Computed properties of VRh2 (I4/mmm)

VRh2 was built from CrRh2 (I4/mmm) by replacing Cr by V.

r2SCAN: meta-GGA DFT (our DFT code), gave the structure
HSE06: hybrid DFT (our DFT code), relaxed for itself
PBEsol: plane-wave DFT (our DFT code), relaxed for itself
RPA@r2SCAN: random-phase approximation (VASP), at the r2SCAN geometry

Computing times, on virtual CPUs of a shared AMD EPYC server
Method | k-points | One run
r2SCAN (our DFT code) | 14×14×14 | 36 s on 1 CPU
PBEsol (our DFT code) | 14×14×14 | 25 s on 1 CPU
r2SCAN+rVV10 (VASP) | 14×14×14 | not given
TM (VASP) | 14×14×14 | not given
HSE06 (our DFT code) | 11×11×11 | 31 s on 4 CPUs
RPA@r2SCAN (VASP) | n/a | not given
One run is the wall time to compute the 3-atom cell from scratch, at fixed geometry with those k-points, plus any analysis of its bands, orbitals and charges, which differs between methods. The RPA's time for a cell covers about twenty starts of its program, on the primitive cell and several k-meshes, which count as one run.

The RPA's numerical error is about 5 meV per atom in a crystal with a clear gap and 15 in one without, or at times three times that, so it doesn't resolve smaller differences. HSE06 tends to make a metal's bands too wide and its moments too large, so a GGA is often nearer to measurement. The density of states is a broadened average over interpolated bands, and can be 20% or more from the value at the Fermi level itself.

Property | Method and value
Formation energy (eV/atom) | r2SCAN gives −0.328, HSE06 gives −0.395, PBEsol gives −0.298, RPA@r2SCAN gives −0.291
Volume per atom (Å³) | r2SCAN gives 13.54, HSE06 gives 13.33, PBEsol gives 13.31
Bulk modulus (GPa) | r2SCAN gives 250, HSE06 gives 263, PBEsol gives 262
Density of states at E_F (states/eV per atom) | r2SCAN gives 1.08, HSE06 gives 0.67, PBEsol gives 1.17
Shear modulus (GPa) | r2SCAN gives 93, HSE06 gives 96, PBEsol gives 106
Debye temperature from elasticity (K) | r2SCAN gives 416, HSE06 gives 423, PBEsol gives 444
Highest phonon at Γ (cm⁻¹) | HSE06 gives 309, PBEsol gives 291

It has no band gap in r2SCAN, and the states at the Fermi level are mainly Rh d and V d. It has none in HSE06 either.

At 0 K, PBEsol finds no imaginary vibration at the zone centre.

The crystal is tetragonal (I4/mmm). Its primitive cell in POSCAR format:
VRh2
1.0
0 -2.7086 0
-2.7086 0 0
1.3543 -1.3543 -5.5373
V Rh
1 2
Direct
0 0 0
0.3418 0.6582 0.3163
0.6582 0.3418 0.6837